Crystal record: BeTaMoNi3 (P-3m1)

The starting structure is that of Be4TaMo (P-3m1), with the Be on one of its sites replaced by Ni.

Method
VASP relaxed the atoms and the lattice in PBE, with PBE PAW potentials (Be, Ni_pv, Mo_pv, Ta_pv), a 520 eV cutoff, Gaussian smearing of 0.1 eV and 7×7×4 k-points along the computed cell's own vectors. The spins are collinear and spin–orbit coupling is left out, so no moment has an orbital part. An atom's moment is the part within a sphere round it, so the atoms' moments needn't add up to the cell's.

Computing times, on virtual CPUs of a shared server
Method | k-points | Work | Runs | Total CPU time
PBE (VASP) | 7×7×4 | 1 cell of 12 atoms, relaxed | 6 | 3.2 h
A total includes any relaxation, mostly from another method's geometry, and further runs for band edges, spin states, other properties or references, whose cells and meshes can differ.

The PBE formation energy is against the pure elements, each relaxed by the same method, and has no fitted corrections. In a test on known compounds, such values lay typically 0.05 eV per atom from measured enthalpies, and over 0.18 in one case of ten. It doesn't show whether the crystal is stable against other compounds.

Structure
The crystal is trigonal (P-3m1). Its 12-atom cell in JSON:
{"lattice_angstrom": [[4.7433, 0.0, 0.0], [-2.3716, 4.1078, 0.0], [0.0, 0.0, 7.4652]], "species": ["Be", "Be", "Ni", "Ni", "Ni", "Ni", "Ni", "Ni", "Mo", "Mo", "Ta", "Ta"], "fractional": [[0.0, 0.0, 0.5], [0.0, 0.0, 0.0], [0.6649, 0.8324, 0.2448], [0.1676, 0.8324, 0.2448], [0.1676, 0.3351, 0.2448], [0.3351, 0.1676, 0.7552], [0.8324, 0.1676, 0.7552], [0.8324, 0.6649, 0.7552], [0.6667, 0.3333, 0.4602], [0.3333, 0.6667, 0.5398], [0.3333, 0.6667, 0.9196], [0.6667, 0.3333, 0.0804]]}

Spin moments in μB, in the same order of atoms:
PBE: 0.00 0.00 0.00 0.00 0.00 0.00 0.00 0.00 0.00 0.00 0.00 0.00

Results
Property | Method and value
Net spin moment of the 12-atom cell | PBE gives 0.00 μB
Formation energy | PBE gives −0.243 eV/atom
Volume | PBE gives 12.12 Å³ per atom

In PBE the state given has no atom with a moment of 0.1 μB or more, and no gap or one of under 0.1 eV. Its spins started with sizes of 1.5 μB on Ni. The crystal was first relaxed from a start with parallel spins, and two other patterns of signs were then tried at that geometry. Both ended with much the same moments as the first. An order that wasn't tried may lie lower. The relaxation kept the symmetry of the atoms and their starting spins. Any distortions of under 0.02 Å were then averaged out.